Magnetic moments of Cr3CBi (Cmcm)

The starting structure is that of Cr3CAs (Cmcm), with As replaced by Bi.

Method
VASP relaxed the atoms and the lattice in PBE, with PBE PAW potentials (C, Cr_pv, Bi), a 520 eV cutoff, Gaussian smearing of 0.1 eV and 9×4×2 k-points along the computed cell's own vectors. The spins are collinear and spin–orbit coupling is left out, so no moment has an orbital part. An atom's moment is the part within a sphere round it, so the atoms' moments needn't add up to the cell's. In a test, such moments on V to Ni lay typically 0.2 to 0.4 μB from measured ordered moments. In a test, a search of spin orders like the one below ended with antiparallel spins for three in four known antiferromagnets, and with parallel ones for seven in eight ferromagnets.

Computing times, on virtual CPUs of a shared Intel Xeon server
Method | k-points | Work | Runs | Total CPU time
PBE (VASP) | 9×4×2 | 1 cell of 20 atoms, relaxed | 15 | 64 h
A total includes any relaxation, mostly from another method's geometry, and further runs for band edges, spin states, other properties or references, whose cells and meshes can differ.

The PBE formation energy is against the pure elements, each relaxed by the same method, and has no fitted corrections. In a test on known compounds, such values lay typically 0.05 eV per atom from measured enthalpies, and over 0.18 in one case of ten.

Structure
The crystal is orthorhombic (Cmcm). Its 20-atom cell in POSCAR format:
Cr3CBi
1.0
3.0728 0 0
0 0 7.6522
0 -12.2801 0
C Cr Bi
4 12 4
Direct
0 0 0
0 0.5 0
0.5 0 0.5
0.5 0.5 0.5
0.5 0.9379 0.0975
0.5 0.0621 0.9025
0.5 0.5621 0.0975
0.5 0.4379 0.9025
0.5 0.75 0.4698
0.5 0.25 0.5302
0 0.9379 0.5975
0 0.0621 0.4025
0 0.5621 0.5975
0 0.4379 0.4025
0 0.75 0.9698
0 0.25 0.0302
0.5 0.75 0.7615
0.5 0.25 0.2385
0 0.75 0.2615
0 0.25 0.7385

Spin moments in μB, in the same order of atoms:
PBE: −0.05 −0.05 0.05 0.05 1.71 1.71 1.71 1.71 1.74 1.74 −1.71 −1.71 −1.71 −1.71 −1.74 −1.74 0.03 0.03 −0.03 −0.03

Results
Net spin moment of the 20-atom cell: PBE gives 0.00 μB
Formation energy: PBE gives 0.282 eV/atom
Volume: PBE gives 14.44 Å³ per atom

In PBE the state given has antiparallel spins that cancel, and no gap or one of under 0.1 eV. Its spins started with sizes of 3 μB on Cr. The cell was doubled to hold this order. The crystal was first relaxed from a start with parallel spins, and two other patterns of signs were then tried at that geometry. The lower lay 2 meV per atom of Cr below the first state, so it was relaxed in its turn and is the one given. The first had antiparallel spins that don't cancel, with a net moment of 7.15 μB for this cell. So small a difference leaves the true order open. The relaxation kept the symmetry of the atoms and their starting spins. Any distortions of under 0.02 Å were then averaged out.

As the formation energy is positive, the crystal is unstable against its elements in this method.